Relaxed structures from a DFT study of interstitial Cl in BeO (P63mc)

They can include metastable forms and reference structures, such as a clean host or a free molecule. Learned potentials proposed many of the starting structures, and made any amorphous part.

A periodic cell (Be52ClO52, charge +1), relaxed in r2SCAN with forces of up to 0.20 eV/Å left:
105
Lattice="6.7271 6.991 0 -2.6908 9.3213 0 4.0363 2.3303 8.741" pbc="T T T"
Be -1.341 8.54 0
Be 1.33 8.547 0
Be 5.384 10.871 0.013
Be 1.348 13.179 -0.001
Be 4.045 13.185 0.012
Be 5.285 7.702 1.321
O 5.352 6.112 1.503
O 3.944 8.562 1.501
O 6.879 8.619 1.533
O 1.392 3.919 1.634
O 4.05 3.862 1.641
O 0.006 6.211 1.648
O 2.703 6.221 1.631
O 1.327 8.546 1.642
O 0.058 10.873 1.64
O 2.721 10.873 1.65
O -1.361 8.555 1.654
O 5.401 10.855 1.664
O 4.048 13.202 1.658
Be 2.72 3.105 2.174
Be 4.025 5.401 2.16
Be 1.364 5.462 2.175
Be -0.01 7.761 2.177
Be 2.658 7.769 2.159
Be -1.237 10.093 2.159
Be 1.385 10.095 2.181
Be 4.049 10.076 2.176
Be 6.796 10.181 2.156
Be 2.708 12.42 2.184
Be 5.39 12.428 2.184
Be 4.019 14.757 2.174
Cl 5.81 8.009 3.198
O 2.719 3.096 3.841
O 4.005 5.349 3.824
O 1.368 5.477 3.83
O -0.033 7.763 3.825
O 2.605 7.782 3.816
O 8.24 7.786 3.849
O 1.403 10.096 3.837
O 6.848 10.221 3.846
O 2.712 12.415 3.84
O 5.388 12.423 3.83
O 3.998 14.77 3.849
O 4.059 10.052 3.851
Be 4.04 3.836 4.368
Be 1.428 3.972 4.376
Be 2.695 6.23 4.358
O 4.917 7.497 4.399
Be 1.292 8.537 4.36
Be 7.135 8.771 4.447
Be 0.117 10.877 4.381
Be 2.727 10.878 4.37
Be 5.409 10.878 4.374
Be 4.059 13.188 4.368
Be 6.729 13.21 4.36
Be 5.381 15.534 4.375
Be 5.306 5.966 4.535
Be 3.786 8.597 4.54
O 4.035 3.862 6.044
O 2.71 6.228 6.014
O 1.325 8.538 6.015
O 9.439 8.549 6.044
O 6.758 8.556 5.97
O 2.701 10.88 6.014
O 5.388 10.867 6.014
O 8.105 10.884 6.042
O 4.06 13.185 6.014
O 6.735 13.204 6.007
O 5.375 15.523 6.014
O 5.391 6.105 6.135
O 3.946 8.595 6.145
Be 8.077 7.737 6.54
Be 5.36 7.752 6.51
Be 1.373 10.081 6.54
Be 6.719 10.108 6.538
Be 2.717 12.417 6.538
Be 5.402 12.42 6.548
Be 8.084 12.457 6.534
Be 2.704 3.099 6.552
Be 4.019 5.42 6.59
Be 2.653 7.765 6.611
Be 4.03 10.126 6.6
Be 4.06 14.717 6.593
Be 6.722 14.754 6.551
O 4.034 5.449 8.207
O 6.747 5.415 8.223
O 2.683 7.75 8.239
O 8.05 7.736 8.158
O 5.388 7.771 8.182
O 4.034 10.111 8.232
O 6.7 10.086 8.157
O 2.727 12.418 8.178
O 5.406 12.422 8.199
O 8.074 12.455 8.172
O 6.732 14.759 8.203
O 8.102 17.059 8.176
O 9.424 10.088 8.309
Be 9.419 8.393 8.635
Be 7.953 10.941 8.634
Be 4.146 3.93 8.653
Be 5.407 6.23 8.72
Be 4.041 8.542 8.734
Be 6.719 8.536 8.715
Be 4.075 13.195 8.737
Be 6.732 13.218 8.737

A periodic cell (Be52ClO52, net moment 1 μB), relaxed in r2SCAN with forces of up to 0.29 eV/Å left:
105
Lattice="6.7271 6.991 0 -2.6908 9.3213 0 4.0363 2.3303 8.741" pbc="T T T"
Be -1.341 8.555 0
Be 1.349 8.553 0.005
Be 0.047 10.861 0.002
Be 5.381 10.871 0.011
Be 1.362 13.184 0.003
Be 4.046 13.197 0.015
Be 5.395 7.765 1.399
O 6.893 8.623 1.442
O 5.381 6.135 1.488
O 3.977 8.571 1.49
O 1.395 3.921 1.622
O 0.016 6.216 1.636
O 2.712 6.226 1.615
O -1.36 8.56 1.649
O 1.342 8.553 1.639
O 0.057 10.871 1.641
O 2.722 10.875 1.649
O 1.375 13.193 1.637
O 5.402 10.852 1.66
O 4.054 13.205 1.658
Be 4.048 5.423 2.149
Be -1.279 10.11 2.145
Be 6.794 10.139 2.129
Be 2.722 3.111 2.159
Be 1.374 5.462 2.167
Be -0.004 7.766 2.167
Be 2.687 7.778 2.151
Be 1.382 10.097 2.182
Be 4.055 10.07 2.183
Be 2.716 12.424 2.184
Be 5.404 12.424 2.175
Be 4.022 14.763 2.181
Cl 5.689 7.926 3.312
O 2.718 3.096 3.823
O 4.026 5.353 3.797
O 1.384 5.475 3.824
O -0.029 7.765 3.815
O 2.61 7.799 3.794
O 8.212 7.781 3.829
O 1.389 10.103 3.834
O 6.835 10.197 3.821
O 2.715 12.421 3.833
O 5.404 12.415 3.82
O 4.042 10.074 3.859
O 4.014 14.744 3.854
Be 1.296 8.54 4.346
Be 6.745 13.208 4.348
Be 4.039 3.846 4.351
Be 1.417 3.957 4.358
Be 2.74 6.254 4.36
Be 7.052 8.724 4.413
Be 0.087 10.879 4.367
Be 2.717 10.888 4.371
Be 5.406 10.866 4.364
Be 4.074 13.181 4.366
Be 5.372 15.527 4.365
Be 5.311 5.978 4.577
Be 3.784 8.601 4.59
O 4.718 7.394 4.868
O 4.017 3.853 6.024
O 2.714 6.238 6.024
O 1.299 8.544 6.004
O 9.424 8.543 6.027
O 6.764 8.556 5.969
O 2.675 10.921 6.008
O 5.395 10.866 6.013
O 8.098 10.884 6.024
O 4.097 13.147 6.009
O 6.747 13.203 6
O 5.381 15.513 6.012
O 5.449 5.937 6.207
O 3.824 8.724 6.231
Be 5.322 7.731 6.386
Be 2.695 3.093 6.538
Be 8.068 7.733 6.532
Be 1.367 10.091 6.529
Be 6.721 10.095 6.532
Be 2.716 12.438 6.52
Be 5.426 12.406 6.542
Be 8.095 12.455 6.526
Be 6.724 14.755 6.544
Be 4.026 5.402 6.591
Be 2.627 7.793 6.628
Be 4.005 10.19 6.627
Be 4.106 14.664 6.618
O 6.778 5.404 8.247
O 4.022 5.462 8.197
O 8.058 7.736 8.154
O 5.381 7.769 8.157
O 6.71 10.087 8.155
O 2.743 12.426 8.151
O 5.421 12.423 8.198
O 8.077 12.45 8.164
O 6.741 14.759 8.201
O 8.104 17.069 8.167
O 2.669 7.751 8.257
O 4.043 10.147 8.258
O 9.433 10.091 8.261
Be 4.156 3.94 8.615
Be 9.421 8.429 8.631
Be 7.987 10.923 8.632
Be 5.409 6.232 8.692
Be 4.047 8.549 8.706
Be 6.713 8.53 8.692
Be 6.745 13.215 8.736

A periodic cell (Be52ClO52, charge +2, net moment 1 μB), relaxed in r2SCAN with forces of up to 0.17 eV/Å left:
105
Lattice="6.7271 6.991 0 -2.6908 9.3213 0 4.0363 2.3303 8.741" pbc="T T T"
Be 0.002 6.214 0.004
Be 1.326 8.55 0.003
Be 5.386 10.877 0.008
Be 1.349 13.174 0.003
Be 4.048 13.18 0.009
Be 5.299 7.71 1.21
O 5.361 6.147 1.527
O 3.978 8.553 1.526
O 6.844 8.599 1.531
O 1.386 3.909 1.64
O 4.051 3.867 1.645
O 2.704 6.22 1.639
O 1.335 8.545 1.645
O 0.048 10.873 1.641
O 0.006 6.211 1.652
O -1.355 8.553 1.654
O 2.72 10.871 1.651
O 5.401 10.859 1.662
O 4.046 13.206 1.657
Be 2.72 3.104 2.175
Be 4.018 5.401 2.164
Be 1.359 5.46 2.175
Be -0.005 7.758 2.18
Be 2.656 7.763 2.163
Be -1.23 10.08 2.151
Be 1.384 10.094 2.178
Be 4.049 10.092 2.175
Be 6.785 10.192 2.15
Be 2.707 12.421 2.183
Be 5.388 12.432 2.185
Be 4.034 14.75 2.174
Cl 5.824 8.016 3.182
O 2.712 3.092 3.845
O 4.001 5.35 3.828
O 1.359 5.468 3.83
O -0.035 7.765 3.828
O 2.604 7.777 3.82
O 1.392 10.092 3.836
O 4.056 10.052 3.849
O 6.834 10.19 3.849
O 2.709 12.416 3.841
O 5.387 12.416 3.832
O 3.999 14.769 3.847
O 8.206 7.79 3.85
O 4.884 7.476 4.285
Be 4.039 3.828 4.372
Be 1.429 3.975 4.378
Be 2.677 6.22 4.366
Be 1.283 8.537 4.366
Be 0.122 10.879 4.381
Be 2.719 10.883 4.369
Be 5.398 10.881 4.383
Be 4.06 13.179 4.37
Be 6.722 13.209 4.364
Be 5.378 15.523 4.384
Be 5.317 5.926 4.529
Be 3.756 8.626 4.535
Be 7.2 8.809 4.53
O 4.038 3.868 6.045
O 2.705 6.225 6.014
O 1.334 8.537 6.016
O 9.433 8.547 6.042
O 6.75 8.552 5.994
O 2.704 10.873 6.012
O 5.388 10.87 6.017
O 8.098 10.878 6.039
O 4.055 13.193 6.013
O 6.733 13.204 6.009
O 5.378 15.525 6.018
O 5.392 6.145 6.11
O 3.982 8.577 6.118
Be 2.703 3.1 6.54
Be 1.377 10.078 6.541
Be 2.722 12.415 6.536
Be 8.078 12.459 6.536
Be 4.016 5.43 6.58
Be 8.084 7.727 6.558
Be 2.658 7.76 6.605
Be 5.369 7.758 6.569
Be 4.037 10.125 6.598
Be 6.712 10.119 6.557
Be 5.399 12.426 6.552
Be 4.065 14.723 6.592
Be 6.727 14.751 6.555
O 6.743 5.419 8.22
O 4.042 5.453 8.202
O 8.056 7.737 8.173
O 2.69 7.753 8.232
O 5.391 7.772 8.199
O 4.036 10.105 8.227
O 6.703 10.09 8.172
O 2.728 12.417 8.179
O 5.404 12.423 8.201
O 8.075 12.456 8.176
O 6.733 14.759 8.205
O 8.102 17.059 8.179
O 9.424 10.089 8.297
Be 4.155 3.934 8.616
Be 9.426 8.38 8.628
Be 7.945 10.954 8.627
Be 5.411 6.228 8.729
Be 6.723 8.538 8.731
Be 2.7 10.867 8.737
Be 4.077 13.197 8.733
Be 6.729 13.221 8.738

A periodic cell (Be52ClO52, charge +3), relaxed in r2SCAN with forces of up to 0.22 eV/Å left:
105
Lattice="6.7271 6.991 0 -2.6908 9.3213 0 4.0363 2.3303 8.741" pbc="T T T"
Be 5.361 6.229 0.003
Be 4.028 8.54 0
Cl -0.007 6.756 0.988
O 1.375 3.813 1.642
O 4.035 3.895 1.65
O 6.689 8.559 1.646
O 5.315 10.802 1.647
O 0.001 10.888 1.65
O 2.7 10.91 1.65
O 2.645 6.192 1.669
O 5.379 6.215 1.655
O 3.999 8.512 1.66
O 1.353 8.647 1.665
O -1.369 8.652 1.653
O 4.064 13.206 1.659
O -0.012 5.65 2.03
Be 1.297 0.914 2.196
Be 2.725 3.087 2.195
Be 4.057 5.438 2.186
Be 2.685 7.752 2.212
Be 5.361 7.761 2.185
Be 3.989 10.041 2.186
Be 6.702 10.08 2.189
Be 1.381 10.23 2.192
Be 2.671 12.464 2.187
Be 4.02 14.772 2.207
Be 1.557 5.231 2.341
Be 5.141 12.231 2.33
Be -0.015 8.396 2.422
O 2.686 3.109 3.839
O 4.032 5.442 3.829
O -0.012 7.805 3.835
O 8.069 7.783 3.825
O 1.332 10.115 3.824
O 6.72 10.109 3.829
O 2.679 12.446 3.827
O 4.035 14.768 3.836
O 1.375 5.413 3.91
O 2.677 7.769 3.863
O 5.369 7.774 3.852
O 4.02 10.087 3.857
O 5.332 12.415 3.903
Be 5.372 6.202 4.347
Be 4.027 8.54 4.325
Be 2.672 10.907 4.35
Be 1.344 3.851 4.418
Be 4.023 3.892 4.377
Be 2.709 6.204 4.388
Be 1.354 8.575 4.392
Be 6.725 8.56 4.351
Be -0.009 10.895 4.39
Be 5.387 10.855 4.383
Be 3.998 13.229 4.404
Be 6.721 13.207 4.398
Be 5.333 15.558 4.416
O 4.017 3.898 6.019
O 2.677 6.199 6.016
O 5.378 6.198 5.999
O 1.314 8.568 6.006
O 6.742 8.557 5.998
O 9.412 8.553 6.025
O 2.662 10.909 5.991
O 5.392 10.895 6.009
O 8.057 10.865 6.041
O 4.022 13.22 6.029
O 6.722 13.23 6.019
O 5.364 15.552 6.029
O 4.025 8.547 6.102
Be 2.546 7.7 6.439
Be 5.499 7.702 6.413
Be 4.02 10.23 6.391
Be 1.324 10.125 6.55
Be 2.665 12.471 6.542
Be 5.378 12.469 6.542
Be 2.682 3.114 6.566
Be 4.026 5.429 6.554
Be 8.085 7.781 6.564
Be 6.729 10.101 6.558
Be 8.048 12.411 6.558
Be 4.036 14.757 6.561
Be 6.694 14.776 6.562
Be 4.025 8.467 7.716
O 2.66 7.748 8.122
O 5.385 7.745 8.124
O 4.024 10.201 8.074
O 4.021 5.45 8.206
O 6.724 5.452 8.199
O 8.057 7.784 8.213
O 6.698 10.1 8.217
O 9.403 10.104 8.214
O 8.051 12.425 8.204
O 2.672 12.473 8.193
O 5.383 12.471 8.193
O 6.728 14.786 8.206
O 8.074 17.107 8.209
Be 4.004 3.903 8.729
Be 5.378 6.173 8.729
Be 6.73 8.552 8.739
Be 2.608 10.977 8.688
Be 5.444 10.974 8.689
Be 4.031 13.235 8.724
Be 6.732 13.241 8.729
Be 9.391 13.163 8.728
Be 5.374 15.552 8.737
Be 8.05 15.559 8.733

A periodic cell (Be52ClO52, charge +3), relaxed in r2SCAN with forces of up to 0.24 eV/Å left:
105
Lattice="6.7271 6.991 0 -2.6908 9.3213 0 4.0363 2.3303 8.741" pbc="T T T"
Be 1.345 3.858 0.024
Be 0.025 6.127 0.033
Be 2.689 6.199 0.007
Be 5.366 6.213 0.022
Be 1.36 8.51 0.037
Be 4.005 8.53 0.003
Be 2.714 10.857 0.022
Be 5.355 10.864 0.029
Be 4.022 13.139 0.035
Be 1.378 13.224 0.029
Be -0.149 1.591 0.063
Be 0.186 10.946 0.123
Be -1.347 8.268 0.172
O 1.344 3.863 1.646
O 2.684 6.205 1.642
O 5.381 6.217 1.65
O 4.032 8.533 1.649
O 4.037 3.875 1.669
O 0.014 6.185 1.658
O -1.334 8.492 1.709
O 1.344 8.535 1.665
O 6.731 8.528 1.652
O 5.383 10.847 1.656
O 0.008 10.86 1.673
O 2.687 10.873 1.688
O 4.036 13.181 1.684
Be 2.668 3.104 2.186
Be 1.358 5.419 2.191
Be 4.024 5.451 2.155
Be 0.028 7.728 2.227
Be 2.69 7.753 2.187
Be 5.371 7.771 2.177
Be -1.347 10.077 2.212
Be 1.348 10.066 2.203
Be 4.045 10.075 2.176
Be 6.732 10.089 2.201
Be 2.686 12.434 2.168
Be 5.413 12.391 2.171
Be 4.019 14.752 2.181
O 2.65 3.084 3.814
O 1.363 5.425 3.839
O 4.037 5.463 3.8
O 2.69 7.772 3.839
O 5.385 7.79 3.825
O 8.082 7.768 3.841
O 6.723 10.086 3.841
O 5.433 12.393 3.813
O 4.036 14.79 3.801
O 0.011 7.754 3.859
O 1.346 10.098 3.852
O 4.027 10.097 3.851
O 2.698 12.467 3.938
Be 5.38 6.274 4.231
Be 2.683 10.866 4.186
Be 4.176 13.23 4.197
Be 3.893 3.911 4.253
Be 1.318 3.882 4.373
Be 2.675 6.233 4.364
Be 1.35 8.527 4.378
Be 4.03 8.527 4.36
Be 6.738 8.547 4.37
Be 5.392 10.848 4.359
Be -0.005 10.87 4.375
Be 6.765 13.193 4.368
Be 5.412 15.555 4.367
Be 5.373 4.495 5.659
O 3.898 4.071 5.901
O 4.226 13.452 5.854
O 5.394 6.084 5.995
O 2.635 6.263 6.027
O 1.337 8.526 6.038
O 4.075 8.45 6.024
O 6.723 8.521 6.026
O 9.446 8.574 6.036
O 5.364 10.853 6.027
O 8.05 10.87 6.023
O 6.744 13.194 6.024
O 5.457 15.611 6.032
O 2.672 10.583 6.102
Be 2.669 3.135 6.542
Be 3.858 5.519 6.627
Be 5.414 7.723 6.559
Be 2.671 7.764 6.582
Be 8.087 7.817 6.57
Be 4.208 9.889 6.624
Be 1.184 9.976 6.636
Be 6.743 10.082 6.561
Be 5.477 12.41 6.552
Be 8.057 12.421 6.564
Be 6.748 14.733 6.566
Be 4.216 14.886 6.624
Cl 3.055 11.96 6.881
O 4.026 5.409 8.215
O 6.748 5.404 8.217
O 2.689 7.744 8.23
O 5.397 7.708 8.188
O 8.078 7.763 8.216
O 4.054 10.019 8.242
O 6.713 10.079 8.205
O 9.408 10.094 8.194
O 5.381 12.416 8.209
O 8.065 12.412 8.219
O 6.721 14.73 8.225
O 8.054 17.03 8.254
O 2.624 12.271 8.414

A periodic cell (Be52ClO52, charge -1), relaxed in r2SCAN with forces of up to 0.19 eV/Å left:
105
Lattice="6.7271 6.991 0 -2.6908 9.3213 0 4.0363 2.3303 8.741" pbc="T T T"
Be 0.033 1.585 0.011
Be 0.015 6.245 0.014
Be -1.33 8.582 0.019
Be 5.377 10.886 0.008
Be 2.409 10.99 0.164
O 0.867 11.273 0.938
O 1.394 3.851 1.618
O 1.327 8.629 1.615
Cl 4.137 4.086 1.677
O 0.06 6.243 1.659
O 2.692 6.334 1.656
O 5.43 6.339 1.67
O -1.376 8.53 1.67
O 4.051 8.577 1.654
O 6.717 8.569 1.669
O 2.914 10.887 1.744
O 5.474 10.894 1.667
O 4.138 13.215 1.66
Be 2.591 2.791 2.107
Be 1.216 10.216 2.128
Be 1.403 5.443 2.18
Be 0.012 7.83 2.184
Be 2.651 7.896 2.179
Be 5.387 7.864 2.192
Be 4.138 10.098 2.214
Be 6.786 10.105 2.194
Be 5.48 12.443 2.182
Be 4.045 14.754 2.196
Be 4.055 5.852 2.328
Be 3.002 12.305 2.322
Be -1.555 9.979 2.408
O -0.276 10.671 2.569
O 1.375 5.466 3.82
O 0.003 7.81 3.834
O 2.681 7.803 3.837
O 5.321 7.818 3.841
O 6.776 10.106 3.842
O 5.423 12.443 3.831
O 4.006 14.722 3.845
O 2.736 3.214 3.922
O 4.045 5.545 3.896
O 1.469 10.097 3.93
O 4.1 10.11 3.865
O 2.75 12.43 3.893
O 7.783 7.628 4.074
Be -0.016 10.868 4.161
Be 6.772 13.237 4.341
Be 1.395 3.91 4.389
Be 4.054 3.924 4.399
Be 2.679 6.266 4.407
Be 5.394 6.279 4.388
Be 1.361 8.597 4.387
Be 4.013 8.578 4.39
Be 2.734 10.868 4.414
Be 5.431 10.874 4.358
Be 4.065 13.205 4.385
Be 5.35 15.49 4.431
Be 6.645 8.572 4.453
O 4.074 3.928 6.042
O 2.697 6.249 6.039
O 5.375 6.278 5.993
O 1.364 8.562 6.038
O 4.028 8.571 6.04
O 9.429 8.573 6.006
O 5.402 10.864 5.97
O 8.082 10.908 6.041
O 4.058 13.223 5.999
O 6.773 13.226 5.964
O 6.689 8.599 6.075
O 2.72 10.906 6.062
O 5.414 15.521 6.053
Be 5.446 12.412 6.443
Be 2.708 3.124 6.532
Be 8.089 7.831 6.473
Be 1.341 10.133 6.537
Be 6.775 14.746 6.533
Be 4.014 14.804 6.454
Be 4.043 5.474 6.562
Be 2.697 7.795 6.579
Be 5.374 7.811 6.582
Be 4.052 10.125 6.565
Be 6.741 10.139 6.572
Be 2.708 12.45 6.557
Be 8.082 12.454 6.603
O 6.673 5.553 8.009
O 5.452 12.328 7.978
O 8.088 7.846 8.143
O 4.052 5.466 8.203
O 2.712 7.793 8.222
O 5.388 7.809 8.226
O 4.042 10.114 8.215
O 6.751 10.127 8.211
O 9.451 10.137 8.201
O 2.734 12.469 8.218
O 8.113 12.451 8.212
O 6.749 14.79 8.159
O 8.08 17.118 8.219
Be 5.37 15.576 8.376
Be 4.152 13.254 8.45
Be 5.39 6.24 8.707
Be 6.745 8.601 8.724
Be 9.438 8.603 8.721
Be 5.397 10.908 8.697
Be 8.089 10.94 8.731
Be 8.092 15.548 8.731

A periodic cell (Be52ClO52, charge +1), relaxed in r2SCAN with forces of up to 0.26 eV/Å left:
105
Lattice="6.7271 6.991 0 -2.6908 9.3213 0 4.0363 2.3303 8.741" pbc="T T T"
Be 0.024 6.261 0.002
Be -1.32 8.59 0.007
Be 5.417 10.908 0.002
O 0.495 10.689 1.202
Cl 4.024 3.856 1.639
O 1.409 8.516 1.65
O 2.859 10.85 1.647
O 1.271 3.998 1.662
O 0.019 6.286 1.653
O 2.715 6.266 1.66
O 5.41 6.268 1.665
O -1.348 8.592 1.672
O 4.049 8.553 1.652
O 6.644 8.578 1.657
O 5.413 10.916 1.657
O 4.103 13.223 1.659
O -0.445 11.074 2.145
Be 1.338 5.53 2.194
Be 0.02 7.83 2.191
Be 2.711 7.797 2.195
Be 5.365 7.821 2.195
Be 1.56 10.027 2.159
Be 4.133 10.077 2.192
Be 6.695 10.134 2.189
Be 5.457 12.465 2.186
Be 4.055 14.768 2.2
Be 1.12 0.722 2.316
Be 4.061 5.735 2.299
Be 2.996 12.282 2.3
Be 2.356 3.231 2.457
O 1.363 5.491 3.843
O 0.009 7.819 3.84
O 2.706 7.804 3.845
O 5.376 7.803 3.846
O 1.374 10.134 3.795
O 4.065 10.116 3.841
O 6.751 10.128 3.845
O 5.411 12.456 3.835
O 4.056 5.505 3.873
O 2.737 12.434 3.871
O 4.041 14.77 3.852
O 2.67 3.22 3.981
O 7.989 7.751 3.952
Be -0.005 10.895 4.343
Be 4.063 3.939 4.421
Be 2.693 6.267 4.409
Be 5.405 6.267 4.395
Be 1.361 8.586 4.365
Be 4.045 8.573 4.393
Be 6.7 8.583 4.421
Be 2.712 10.878 4.397
Be 5.4 10.896 4.371
Be 4.073 13.226 4.389
Be 6.753 13.253 4.354
Be 5.383 15.543 4.405
Be 1.317 3.963 4.462
O 4.068 3.927 6.038
O 2.713 6.252 6.037
O 5.393 6.26 6.017
O 1.377 8.582 6.008
O 4.053 8.579 6.035
O 6.725 8.591 6.043
O 9.447 8.576 6.008
O 2.706 10.895 6.025
O 5.4 10.892 6
O 4.063 13.221 6.016
O 6.774 13.236 5.981
O 8.072 10.917 6.065
O 5.406 15.55 6.055
Be 8.092 7.838 6.5
Be 2.697 12.442 6.543
Be 5.449 12.436 6.486
Be 4.018 14.782 6.49
Be 6.792 14.765 6.5
Be 2.711 3.139 6.553
Be 4.056 5.476 6.57
Be 2.718 7.806 6.564
Be 5.394 7.809 6.57
Be 1.363 10.127 6.557
Be 4.057 10.131 6.561
Be 6.735 10.133 6.577
Be 8.105 12.463 6.57
O 6.713 5.465 8.111
O 5.504 12.415 8.083
O 6.783 14.766 8.147
O 4.062 5.468 8.214
O 2.722 7.803 8.213
O 5.405 7.802 8.216
O 8.1 7.814 8.152
O 4.061 10.143 8.213
O 6.759 10.114 8.21
O 9.444 10.118 8.2
O 2.704 12.456 8.185
O 8.132 12.451 8.204
O 8.094 17.115 8.217
Be 5.403 15.554 8.314
Be 4.11 13.197 8.471
Be 4.049 3.913 8.74
Be 5.386 6.252 8.732
Be 6.751 8.578 8.729
Be 9.445 8.579 8.728
Be 5.424 10.891 8.724
Be 8.104 10.895 8.732
Be 6.8 13.212 8.703
Be 8.112 15.564 8.729

A periodic cell (Be112ClO112, charge -1), relaxed in r2SCAN with forces of up to 0.14 eV/Å left:
225
Lattice="-1.3454 11.6517 -4.3705 -9.4179 6.991 4.3705 9.4179 -2.3303 8.741" pbc="T T T"
O 0.001 10.876 -2.785
O -1.333 8.553 -2.73
O -2.678 10.89 -2.73
O -4.027 13.212 -2.714
Be -1.338 10.102 -2.213
Be -2.688 12.438 -2.2
O 1.402 9.962 -0.786
O -0.001 3.122 -0.56
O -0.011 7.759 -0.551
O -1.342 5.444 -0.538
O -2.685 7.783 -0.536
O -4.021 10.109 -0.532
O -1.319 10.115 -0.544
O -5.372 12.425 -0.531
O -2.693 12.425 -0.549
O -6.715 14.742 -0.547
Be 0.106 10.893 -0.321
Be 1.354 8.538 -0.06
Be -8.075 15.501 -0.05
Be -0.008 1.571 -0.043
Be -1.336 3.895 -0.004
Be -2.679 6.226 -0.002
Be 0 6.227 -0.004
Be -4.02 8.564 0.009
Be -1.334 8.562 0.017
Be -5.376 10.88 -0.003
Be -2.668 10.873 0.019
Be -6.728 13.195 -0.012
Be -4.029 13.198 0.002
Be -5.382 15.517 0.001
Be 2.368 10.972 0.162
O 0.842 11.233 0.924
O -0.031 1.588 1.58
O -1.342 3.893 1.648
O 1.33 3.909 1.625
O -2.698 6.19 1.644
O -0.005 6.23 1.649
O 2.684 6.234 1.642
O -6.727 8.546 1.646
O 4.059 8.527 1.647
O 1.326 8.578 1.61
O -8.069 10.88 1.641
O -5.407 10.873 1.641
O -1.339 13.126 1.607
O -9.416 13.203 1.638
O -6.725 13.19 1.639
O -8.065 15.481 1.568
O -5.378 15.515 1.642
O -4.019 3.883 1.663
O -5.37 6.217 1.665
O -4.051 8.535 1.657
O -1.41 8.495 1.666
O -2.752 10.837 1.671
O 2.911 10.873 1.734
O -4.034 13.189 1.651
Be 1.317 0.812 2.03
Be -8.026 17.037 2.045
Be 2.683 3.157 2.122
Be 1.193 10.174 2.12
Be -0.131 12.074 2.088
Be -2.68 3.108 2.192
Be -0.002 3.123 2.166
Be -4.03 5.422 2.191
Be -1.342 5.443 2.185
Be 1.341 5.468 2.172
Be 4.031 5.464 2.175
Be -2.722 7.715 2.197
Be -5.386 7.767 2.185
Be -0.016 7.807 2.188
Be 2.677 7.814 2.17
Be -6.74 10.104 2.174
Be -4.093 10.092 2.193
Be 4.128 10.059 2.203
Be -8.072 12.434 2.173
Be -5.386 12.426 2.18
Be -2.699 12.388 2.195
Be -6.721 14.743 2.166
Be -4.032 14.745 2.184
Be -9.409 14.755 2.164
Be -1.591 9.936 2.423
O -0.304 10.634 2.56
O 1.29 0.874 3.6
O 4.029 0.789 3.762
O -2.681 3.099 3.837
O 0.001 3.125 3.828
O 2.687 3.173 3.764
O -6.727 5.425 3.814
O -4.039 5.404 3.824
O -1.345 5.431 3.837
O 1.343 5.465 3.826
O 4.043 5.465 3.829
O -2.747 7.686 3.845
O -8.072 7.772 3.817
O -5.395 7.761 3.818
O -0.019 7.787 3.846
O 2.699 7.773 3.83
O 5.396 7.771 3.831
O -6.757 10.109 3.819
O -4.133 10.089 3.839
O -8.078 12.437 3.824
O -5.389 12.429 3.829
O -2.693 12.404 3.846
O -6.715 14.734 3.815
O -4.022 14.743 3.827
O 5.36 3.105 3.86
O 1.454 10.075 3.925
O 4.101 10.084 3.868
O 0.025 12.5 3.923
Be 2.661 1.576 4.01
O -1.663 9.92 4.082
Be -0.043 10.828 4.155
Be -0.001 1.55 4.316
Be 1.34 3.921 4.348
Be -8.072 6.206 4.328
Be -5.372 6.202 4.334
Be -6.724 8.554 4.333
Be -8.089 10.891 4.348
Be 5.378 1.534 4.367
Be -1.342 3.881 4.373
Be 4.041 3.925 4.359
Be -2.711 6.172 4.384
Be -0.008 6.236 4.362
Be 2.694 6.242 4.359
Be 5.394 6.234 4.369
Be -4.05 8.536 4.369
Be 4.048 8.546 4.372
Be 6.737 8.548 4.358
Be 1.355 8.567 4.382
Be 2.727 10.844 4.408
Be -5.419 10.884 4.361
Be -6.726 13.214 4.362
Be -4.031 13.203 4.363
Be -1.324 13.191 4.378
Be 1.35 13.21 4.397
Be -5.38 15.557 4.354
Be -1.42 8.46 4.463
Be -2.805 10.856 4.462
O 5.477 1.573 6.037
Cl 2.774 1.725 6.044
O -1.329 3.859 6.019
O 6.745 3.905 6.024
O 1.336 3.965 6.022
O 4.087 4.006 6.031
O -5.356 6.21 5.951
O -2.692 6.188 6.027
O -0.013 6.228 6.017
O 2.697 6.242 6.023
O 5.411 6.259 6.021
O -4.028 8.546 6.016
O 1.343 8.533 6.043
O 4.046 8.55 6.03
O -6.712 8.571 5.968
O -5.394 10.899 6.01
O -0.026 10.852 6.021
O -4.039 13.21 6.016
O -1.363 13.206 6.034
O 1.363 13.207 6.037
O -2.68 15.528 6.009
O -1.358 8.49 6.093
O -2.749 10.896 6.095
O 2.711 10.873 6.054
Be 8.087 3.116 6.549
Be -5.358 7.739 6.499
Be -1.358 10.092 6.53
Be 1.321 10.106 6.525
Be -0.011 12.394 6.512
Be -1.351 14.746 6.55
Be -4.031 14.753 6.544
Be 6.807 0.771 6.55
Be 0.021 3.069 6.553
Be 5.415 3.138 6.565
Be -4.041 5.422 6.591
Be -1.347 5.424 6.56
Be 1.317 5.505 6.553
Be 4.08 5.53 6.559
Be 6.746 5.457 6.556
Be -2.701 7.739 6.582
Be -0.004 7.768 6.576
Be 2.691 7.791 6.559
Be 5.401 7.796 6.56
Be -4.061 10.098 6.578
Be 4.044 10.103 6.563
Be -2.704 12.437 6.574
Be 2.701 12.418 6.556
Be 4.348 0.642 6.696
Be 2.719 3.495 6.695
O 8.093 -1.559 8.19
O 6.755 0.778 8.21
O 0.011 3.107 8.196
O 5.391 3.123 8.212
O -4.004 5.41 8.195
O -1.329 5.432 8.202
O 1.348 5.459 8.205
O 4.052 5.473 8.213
O -2.702 7.756 8.223
O 0.004 7.767 8.221
O 2.695 7.778 8.209
O -1.359 10.093 8.211
O 1.343 10.097 8.202
O -2.693 12.437 8.222
O -0.011 12.415 8.181
O -1.346 14.755 8.193
O 4.101 0.778 8.269
O 2.713 3.202 8.268
Be 6.755 -0.781 8.747
Be -1.342 3.878 8.725
Be -2.717 6.188 8.74
Be -0.004 6.221 8.741
Be 2.694 6.232 8.742
Be -1.35 8.544 8.731
Be 1.345 8.555 8.733
Be -2.691 10.877 8.738
Be -0.007 10.868 8.719
Be -1.337 13.202 8.727
Be 5.42 1.567 8.774
Be 1.33 3.904 8.765
Be 4.069 3.922 8.779
O 1.34 3.884 10.398
O -2.614 6.209 10.397
O 0.023 6.216 10.387
O -1.311 8.556 10.385
Be 2.693 3.099 10.92
Be -1.312 5.426 10.912
Be 1.351 5.438 10.917
Be 0.016 7.775 10.908
